Relaxed structures: AgAlNCl

In AgAlNCl, every Ag atom was replaced by K, Cu or Au. Each began in the structure of AgAlNCl, and the atoms and the lattice relaxed within its symmetry.

AuAlNCl (R3m), held on the lattice of AgAlNCl, relaxed in PBE+D3(BJ) (VASP):
{"group": "R3m", "cell": {"a": 3.804, "c": 18.545}, "sites": [["Al", "3a", 0, 0, 0.4669], ["Au", "3a", 0, 0, 0.0433], ["Cl", "3a", 0, 0, 0.8699], ["N", "3a", 0, 0, 0.3699]]}
